Pb3SnSeTe3 (Pmm2)

The starting structure is that of PbTe (Fm-3m), with 1/4 of the Pb replaced by Sn and 1/4 of the Te replaced by Se in one ordered arrangement.

HSE06: hybrid DFT (VASP), gave the structure
r2SCAN: meta-GGA DFT (VASP), relaxed for itself
MACE-MPA-0: machine-learned potential, relaxed for itself
MS-B86bl: meta-GGA DFT (VASP), relaxed for itself

Computing times, on virtual CPUs of a shared Intel Xeon server
Method | k-points | One run
HSE06 (VASP) | 4×3×2 | 11 min on 16 CPUs
r2SCAN (VASP) | 6×4×3 | 4.6 min on 1 CPU
MS-B86bl (VASP) | 6×4×3 | 4.2 min on 2 CPUs
SCAN (VASP) | 6×4×3 | 3.1 min on 1 CPU
TPSSh (VASP) | 3×3×2 | 3.6 min on 8 CPUs
MACE-MPA-0 | n/a | under 1 s on 1 CPU
One run is the wall time to compute the 8-atom cell from scratch, at fixed geometry with those k-points, plus any analysis of its bands, orbitals and charges, which differs between methods. Semilocal runs correct the energies, forces and stresses of HSE06 (VASP) for a coarse k-mesh, and a single run's time leaves them out.

Spin-orbit coupling is left out of the properties listed below, though the crystal holds Pb and Te. MS-B86bl is a meta-GGA “made simple”, meant for molecules on metals. MS-B86bl typically makes a semiconductor's gap 0.8 eV too narrow. The HSE06 k-mesh is coarse, which can put its gap about 0.05 eV off.

Orthorhombic, Pmm2 (No. 25), with a = 4.507 Å, b = 6.401 Å, c = 9.174 Å
Se 1d (1/2, 1/2, 0.743)
Sn 1b (0, 1/2, 0.005)
Te 1a (0, 0, 0.993), 1a (0, 0, 0.493), 1d (1/2, 1/2, 0.232)
Pb 1b (0, 1/2, 0.532), 1c (1/2, 0, 0.250), 1c (1/2, 0, 0.751)

Sn has 2 Se at 3.30 and 4 Te at 3.07 to 3.20 Å.

Property | HSE06 | r2SCAN | MACE-MPA-0 | MS-B86bl
Band gap (eV) | 0.57 | 0.50 | n/a | 0.26
Formation energy (eV/atom) | −0.438 | −0.472 | −0.421 | −0.354
Volume per atom (Å³) | 33.09 | 33.42 | 33.90 | 33.08
Harmonic-mean electron mass (m_e) | n/a | 0.176 | n/a | n/a
Harmonic-mean hole mass (m_e) | n/a | 0.11 | n/a | n/a

PBEsol in the program VASP disagrees on the band gap, giving 0.00 eV.

The polar vibrations of monochalcogenides of Ge, Sn or Pb are sensitive to the pseudopotential, the basis and, with a narrow gap or none, the k-mesh. Under one functional, two programs can differ on them by tens of cm⁻¹, and even on whether the cell is stable, so a difference between methods needn't come from the functional. At 0 K, PBEsol in the program VASP finds it unstable, with imaginary vibration at the zone centre (down to 27i cm⁻¹).